Relaxed structures: PtS2

In PtS2, every S atom was replaced by Se or Te. Each began in the structure of PtS2, and the atoms and the lattice relaxed within its symmetry.

PtTe2 (P-3m1), relaxed in rev-vdW-DF2 (CP2K):
{"group": "P-3m1", "cell": {"a": 4.092, "c": 5.44}, "sites": [["Pt", "1a", 0, 0, 0], ["Te", "2d", "1/3", "2/3", 0.2567]]}
